Relaxed structures: PbCdZn2Se4

In PbCdZn2Se4, one Pb atom in 4 was replaced by Li, Ag or In. All runs used one cell of 32 atoms, in which the atoms and the lattice relaxed.

PbCdZn2Se4 (I-4), relaxed in r2SCAN (our DFT code):
{"group": "I-4", "cell": {"a": 6.18, "c": 11.632}, "sites": [["Cd", "2b", 0, 0, 0.5], ["Pb", "2d", 0, 0.5, 0.75], ["Se", "8g", 0.2028, 0.7307, 0.1156], ["Zn", "2a", 0, 0, 0], ["Zn", "2c", 0, 0.5, 0.25]]}

PbCdZn2Se4 (I-4), relaxed in r2SCAN+rVV10 (our DFT code):
{"group": "I-4", "cell": {"a": 6.168, "c": 11.49}, "sites": [["Cd", "2b", 0, 0, 0.5], ["Pb", "2d", 0, 0.5, 0.75], ["Se", "8g", 0.2026, 0.7305, 0.1154], ["Zn", "2a", 0, 0, 0], ["Zn", "2c", 0, 0.5, 0.25]]}

PbCdZn2Se4 (I-4), relaxed in HISS (our DFT code):
{"group": "I-4", "cell": {"a": 6.149, "c": 11.694}, "sites": [["Cd", "2b", 0, 0, 0.5], ["Pb", "2d", 0, 0.5, 0.75], ["Se", "8g", 0.2046, 0.7306, 0.1157], ["Zn", "2a", 0, 0, 0], ["Zn", "2c", 0, 0.5, 0.25]]}

PbCdZn2Se4 (I-4), relaxed in LDA (CP2K):
{"group": "I-4", "cell": {"a": 6.058, "c": 11.514}, "sites": [["Cd", "2b", 0, 0, 0.5], ["Pb", "2d", 0, 0.5, 0.75], ["Se", "8g", 0.2043, 0.7322, 0.1164], ["Zn", "2a", 0, 0, 0], ["Zn", "2c", 0, 0.5, 0.25]]}

Li substituting for Pb in PbCdZn2Se4 (I-4), 1 in 4, spin-polarized, relaxed in r2SCAN (our DFT code):
{"group": "I-4", "cell": {"a": 8.561, "c": 23.369}, "sites": [["Cd", "8g", 0.2382, 0.7453, 0.6296], ["Li", "2d", 0, 0.5, 0.75], ["Pb", "2a", 0, 0, 0], ["Pb", "2b", 0, 0, 0.5], ["Pb", "2c", 0, 0.5, 0.25], ["Se", "8g", 0.012, 0.7216, 0.4292], ["Se", "8g", 0.0129, 0.2155, 0.1839], ["Se", "8g", 0.015, 0.7156, 0.9348], ["Se", "8g", 0.0163, 0.2437, 0.692], ["Zn", "4e", 0, 0, 0.2549], ["Zn", "4f", 0, 0.5, 0.0047], ["Zn", "8g", 0.241, 0.2511, 0.6287]]}

Li substituting for Pb in PbCdZn2Se4 (I-4), 1 in 4, spin-polarized, relaxed in PBEsol (our DFT code):
{"group": "I-4", "cell": {"a": 8.484, "c": 23.279}, "sites": [["Cd", "8g", 0.2379, 0.7456, 0.6295], ["Li", "2d", 0, 0.5, 0.75], ["Pb", "2a", 0, 0, 0], ["Pb", "2b", 0, 0, 0.5], ["Pb", "2c", 0, 0.5, 0.25], ["Se", "8g", 0.0117, 0.7216, 0.4293], ["Se", "8g", 0.0124, 0.2152, 0.1838], ["Se", "8g", 0.0146, 0.7154, 0.9343], ["Se", "8g", 0.0159, 0.2448, 0.6924], ["Zn", "4e", 0, 0, 0.2551], ["Zn", "4f", 0, 0.5, 0.0041], ["Zn", "8g", 0.2407, 0.2511, 0.6287]]}

Li substituting for Pb in PbCdZn2Se4 (I-4), 1 in 4, spin-polarized, relaxed in r2SCAN+rVV10 (our DFT code):
{"group": "I-4", "cell": {"a": 8.525, "c": 23.186}, "sites": [["Cd", "8g", 0.2377, 0.7445, 0.6298], ["Li", "2d", 0, 0.5, 0.75], ["Pb", "2a", 0, 0, 0], ["Pb", "2b", 0, 0, 0.5], ["Pb", "2c", 0, 0.5, 0.25], ["Se", "8g", 0.0117, 0.7217, 0.4287], ["Se", "8g", 0.0128, 0.2151, 0.1838], ["Se", "8g", 0.0152, 0.7151, 0.9349], ["Se", "8g", 0.0166, 0.2448, 0.6925], ["Zn", "4e", 0, 0, 0.2551], ["Zn", "4f", 0, 0.5, 0.0051], ["Zn", "8g", 0.2409, 0.2514, 0.6288]]}

Ag substituting for Pb in PbCdZn2Se4 (I-4), 1 in 4, spin-polarized, relaxed in r2SCAN (our DFT code):
{"group": "I-4", "cell": {"a": 8.585, "c": 23.407}, "sites": [["Ag", "2d", 0, 0.5, 0.75], ["Cd", "8g", 0.2404, 0.746, 0.629], ["Pb", "2a", 0, 0, 0], ["Pb", "2b", 0, 0, 0.5], ["Pb", "2c", 0, 0.5, 0.25], ["Se", "8g", 0.012, 0.7203, 0.4303], ["Se", "8g", 0.0131, 0.2158, 0.1839], ["Se", "8g", 0.0148, 0.7167, 0.9345], ["Se", "8g", 0.0162, 0.2378, 0.6896], ["Zn", "4e", 0, 0, 0.2544], ["Zn", "4f", 0, 0.5, 0.0035], ["Zn", "8g", 0.2432, 0.2503, 0.6278]]}

Ag substituting for Pb in PbCdZn2Se4 (I-4), 1 in 4, spin-polarized, relaxed in PBEsol (our DFT code) (doubtful):
{"group": "I-4", "cell": {"a": 8.5, "c": 23.345}, "sites": [["Ag", "2d", 0, 0.5, 0.75], ["Cd", "8g", 0.2401, 0.7464, 0.6288], ["Pb", "2a", 0, 0, 0], ["Pb", "2b", 0, 0, 0.5], ["Pb", "2c", 0, 0.5, 0.25], ["Se", "8g", 0.0119, 0.7205, 0.4303], ["Se", "8g", 0.0127, 0.2156, 0.1837], ["Se", "8g", 0.0143, 0.7163, 0.934], ["Se", "8g", 0.0155, 0.2401, 0.6903], ["Zn", "4e", 0, 0, 0.2544], ["Zn", "4f", 0, 0.5, 0.003], ["Zn", "8g", 0.2424, 0.2506, 0.6279]]}

Ag substituting for Pb in PbCdZn2Se4 (I-4), 1 in 4, spin-polarized, relaxed in r2SCAN+rVV10 (our DFT code):
{"group": "I-4", "cell": {"a": 8.551, "c": 23.219}, "sites": [["Ag", "2d", 0, 0.5, 0.75], ["Cd", "8g", 0.2402, 0.7455, 0.6291], ["Pb", "2a", 0, 0, 0], ["Pb", "2b", 0, 0, 0.5], ["Pb", "2c", 0, 0.5, 0.25], ["Se", "8g", 0.0117, 0.7203, 0.4299], ["Se", "8g", 0.0131, 0.2154, 0.1839], ["Se", "8g", 0.0149, 0.7164, 0.9346], ["Se", "8g", 0.0166, 0.2383, 0.6898], ["Zn", "4e", 0, 0, 0.2545], ["Zn", "4f", 0, 0.5, 0.0038], ["Zn", "8g", 0.2433, 0.2504, 0.6278]]}

In substituting for Pb in PbCdZn2Se4 (I-4), 1 in 4, relaxed in r2SCAN (our DFT code):
{"group": "I-4", "cell": {"a": 8.681, "c": 23.38}, "sites": [["Cd", "8g", 0.2472, 0.2526, 0.8743], ["In", "2d", 0, 0.5, 0.75], ["Pb", "2a", 0, 0, 0], ["Pb", "2b", 0, 0, 0.5], ["Pb", "2c", 0, 0.5, 0.25], ["Se", "8g", 0.0134, 0.227, 0.6875], ["Se", "8g", 0.0137, 0.719, 0.4311], ["Se", "8g", 0.014, 0.2173, 0.1823], ["Se", "8g", 0.0147, 0.7149, 0.9335], ["Zn", "4e", 0, 0, 0.2487], ["Zn", "4f", 0, 0.5, 0.002], ["Zn", "8g", 0.2471, 0.2519, 0.626]]}

In substituting for Pb in PbCdZn2Se4 (I-4), 1 in 4, relaxed in PBEsol (our DFT code):
{"group": "I-4", "cell": {"a": 8.598, "c": 23.332}, "sites": [["Cd", "8g", 0.2473, 0.2525, 0.8743], ["In", "2d", 0, 0.5, 0.75], ["Pb", "2a", 0, 0, 0], ["Pb", "2b", 0, 0, 0.5], ["Pb", "2c", 0, 0.5, 0.25], ["Se", "8g", 0.0128, 0.228, 0.6876], ["Se", "8g", 0.0134, 0.7192, 0.431], ["Se", "8g", 0.0137, 0.2176, 0.1823], ["Se", "8g", 0.0141, 0.715, 0.9334], ["Zn", "4e", 0, 0, 0.2487], ["Zn", "4f", 0, 0.5, 0.002], ["Zn", "8g", 0.2468, 0.2521, 0.626]]}

In substituting for Pb in PbCdZn2Se4 (I-4), 1 in 4, relaxed in r2SCAN+rVV10 (our DFT code):
{"group": "I-4", "cell": {"a": 8.653, "c": 23.157}, "sites": [["Cd", "8g", 0.2469, 0.2529, 0.8743], ["In", "2d", 0, 0.5, 0.75], ["Pb", "2a", 0, 0, 0], ["Pb", "2b", 0, 0, 0.5], ["Pb", "2c", 0, 0.5, 0.25], ["Se", "8g", 0.0134, 0.2271, 0.6876], ["Se", "8g", 0.0135, 0.7189, 0.4309], ["Se", "8g", 0.0139, 0.2171, 0.1822], ["Se", "8g", 0.0149, 0.7146, 0.9335], ["Zn", "4e", 0, 0, 0.2487], ["Zn", "4f", 0, 0.5, 0.0022], ["Zn", "8g", 0.2468, 0.2519, 0.626]]}

In substituting for Pb in PbCdZn2Se4 (I-4), 1 in 4, relaxed in LDA (CP2K):
{"group": "I-4", "cell": {"a": 8.513, "c": 23.146}, "sites": [["Cd", "8g", 0.248, 0.2519, 0.8746], ["In", "2d", 0, 0.5, 0.75], ["Pb", "2a", 0, 0, 0], ["Pb", "2b", 0, 0, 0.5], ["Pb", "2c", 0, 0.5, 0.25], ["Se", "8g", 0.0127, 0.2283, 0.6875], ["Se", "8g", 0.0141, 0.2187, 0.1828], ["Se", "8g", 0.0142, 0.7201, 0.4317], ["Se", "8g", 0.0145, 0.7165, 0.9337], ["Zn", "4e", 0, 0, 0.249], ["Zn", "4f", 0, 0.5, 0.0017], ["Zn", "8g", 0.2468, 0.2519, 0.626]]}
